Crystal record: BiAsTe3 (Cm)

BiAsTe3 was built from As2Te3 (C2/m) by replacing 50% of the As by P in an ordered pattern, then replacing P by Bi.

r2SCAN+D3(BJ): meta-GGA DFT (our DFT code), gave the structure
HSE06+D3(BJ): hybrid DFT (our DFT code), relaxed for itself
rVV10: plane-wave DFT (our DFT code), relaxed for itself

Computing times, on virtual CPUs of a shared AMD EPYC server
Method | k-points | One run
r2SCAN+D3(BJ) (our DFT code) | 7×7×3 | 3.5 min on 1 CPU
rVV10 (our DFT code) | 7×7×3 | 1.9 min on 1 CPU
mBEEF (VASP) | 7×7×3 | not given
r2SCAN+rVV10 (VASP) | 7×7×3 | not given
M05-2X (VASP) | 4×4×2 | not given
HSE06+D3(BJ) (our DFT code) | 4×4×2 | 91 s on 2 CPUs
One run is the wall time to compute the 10-atom cell from scratch, at fixed geometry with those k-points, plus any analysis of its bands, orbitals and charges, which differs between methods. Semilocal runs correct the energies, forces and stresses of HSE06+D3(BJ) (our DFT code) for a coarse k-mesh, and a single run's time leaves them out.

Spin-orbit coupling is left out of the properties listed below, though the crystal holds Bi and Te. HSE06+D3(BJ) (our DFT code): In tests on layered crystals, this functional made a layer's own lattice about 1% too small, and put the layers about 3% too close. The HSE06+D3(BJ) k-mesh is coarse, which can put its gap about 0.05 eV off.

Monoclinic, Cm (No. 8), with a = 14.984 Å, b = 4.192 Å, c = 10.417 Å, β = 95.0°
Bi 2a (0.8886, 0, 0.5483), 2a (0.6942, 0, 0.1266)
As 2a (0.1262, 0, 0.4564), 2a (0.2991, 0, 0.8488)
Te 2a (0.8718, 0, 0.0140), 2a (0.1229, 0, 0.9409), 2a (0.7194, 0, 0.6672), 2a (0.2769, 0, 0.3439), 2a (0.5354, 0, 0.3245), 2a (0.4655, 0, 0.7294)

At 0 K, r2SCAN+D3(BJ) finds no imaginary vibration at the zone centre, though rVV10 finds a vibration that is very soft or unstable.

Property | r2SCAN+D3(BJ) | HSE06+D3(BJ) | rVV10
Band gap (eV) | 0.51 | 0.52 | 0.34
Formation energy (eV/atom) | −0.094 | −0.086 | −0.075
Volume per atom (Å³) | 32.59 | 29.81 | 33.74
Harmonic-mean electron mass (m_e) | 0.168 | 0.145 | 0.178
Harmonic-mean hole mass (m_e) | 0.27 | 0.17 | n/a

In r2SCAN+D3(BJ) the valence edge is mainly Te p; the conduction edge is mainly As p and Te p. M05-2X typically makes a semiconductor's gap 2.1 eV too wide. The hybrid M05-2X in the program VASP disagrees on the band gap, giving 2.55 eV.